Crystal record: Ca4Ni6SO16 (Fmm2)

The starting structure is that of Sr4Al6SO16 (I-43m), with Al replaced by Ni, and Sr replaced by Ca.

VASP relaxed the atoms and the lattice in PBE+U, with PBE PAW potentials (O, S, Ca_pv, Ni_pv), a 520 eV cutoff, Gaussian smearing of 0.05 eV, U = 6.2 eV on Ni d and 4×4×4 k-points along the computed cell's own vectors. r2SCAN was run once at that geometry, with no U, from the same starting spins. The spins are collinear and spin–orbit coupling is left out, so no moment has an orbital part. An atom's moment is the part within a sphere round it, so the atoms' moments needn't add up to the cell's. In a test, such moments on V to Ni lay typically 0.2 to 0.4 μB from measured ordered moments. In a test, a search of spin orders like the one below ended with antiparallel spins for three in four known antiferromagnets, and with parallel ones for seven in eight ferromagnets.

Computing times, on virtual CPUs of a shared server
Method | k-points | Work | Runs | Total CPU time
PBE+U (VASP) | 4×4×4 | 1 cell of 27 atoms, relaxed | 16 | 14 h
r2SCAN (VASP) | 4×4×4 | 1 cell of 27 atoms, fixed geometry | 1 | 2.5 h
A total includes any relaxation, mostly from another method's geometry, and further runs for band edges, spin states, other properties or references, whose cells and meshes can differ.

A machine-learned potential finds that the relaxed structure, once disturbed, distorts and gains about 22 meV per atom or more. The relaxed crystal lies within 0.1 Å of the higher symmetry I-43m. In a test of crystals so near a higher symmetry, about one in twenty had stopped over 1 meV per atom short of its minimum. The PBE+U formation energy is against the pure elements, each relaxed by the same method but with no U on Ni. It includes the fitted corrections of Wang et al. (2021) that the Materials Project uses: −0.687 eV for each O and −2.541 eV for each Ni. In a test on known compounds, such values lay typically 0.05 eV per atom from measured enthalpies, and over 0.18 in one case of ten. It doesn't show whether the crystal is stable against other compounds.

The crystal is orthorhombic (Fmm2). Its 27-atom cell in fractional coordinates:
a, b, c = 8.079, 8.079, 8.076 Å; α, β, γ = 109.54°, 109.54°, 109.35°
O 0.0001 0.7287 0.4359
O 0.7066 0.2684 0.2684
O 0 0.4382 0.7316
O 0.5645 0.5645 0.2942
O 0.5643 0.2928 0.5641
O 0.4382 0 0.7316
O 0.2703 0.2703 0.7058
O 0.7287 0.0001 0.4359
O 0.7266 0.4363 0
O 0.2684 0.7066 0.2684
O 0.4363 0.7266 0
O 0.8161 0.8161 0.815
O 0.1859 0.001 0
O 0.001 0.1859 0
O 0.0012 0.0012 0.185
O 0.2928 0.5643 0.5641
S 0.0012 0.0012 0
Ca 0.9972 0.6358 0
Ca 0.0002 0.0002 0.6359
Ca 0.6358 0.9972 0
Ca 0.3643 0.3643 0.3641
Ni 0.2493 0.4989 0.7488
Ni 0.7508 0.2508 0.5
Ni 0.4989 0.2493 0.7488
Ni 0.7501 0.5006 0.2512
Ni 0.5006 0.7501 0.2512
Ni 0.2508 0.7508 0.5

Spin moments in μB, in the same order of atoms:
PBE+U: −0.01 0.31 0.31 0.00 0.01 −0.31 0.00 0.01 0.00 −0.31 0.00 0.00 0.00 0.00 0.00 −0.01 0.00 0.00 0.00 0.00 0.00 2.06 2.08 −2.06 2.06 −2.06 −2.08
r2SCAN: −0.01 0.38 0.38 0.00 0.01 −0.38 0.00 0.01 0.00 −0.38 0.00 0.00 0.00 0.00 0.00 −0.01 0.00 0.00 0.00 0.00 0.00 1.82 1.86 −1.82 1.82 −1.82 −1.86

Net spin moment of the 27-atom cell: PBE+U gives 0.00 μB, r2SCAN gives 0.00 μB
Formation energy: PBE+U gives −1.745 eV/atom
Volume: PBE+U gives 15.02 Å³ per atom

In PBE+U the state given has antiparallel spins that cancel, and a gap at the computed k-points. Its spins started with sizes of 3 μB on Ni. The crystal was first relaxed from a start with parallel spins, and two other patterns of signs were then tried at that geometry. The lower lay 85 meV per atom of Ni below the first state, so it was relaxed in its turn and is the one given. The first had parallel spins, with a net moment of 18.00 μB for this cell. An order that wasn't tried may lie lower. The relaxation kept the symmetry of the atoms and their starting spins. Any distortions of under 0.02 Å were then averaged out. The crystal started in the space group I-43m and ended in Fmm2. That change may belong to this one state at 0 K, and need not be seen in a sample.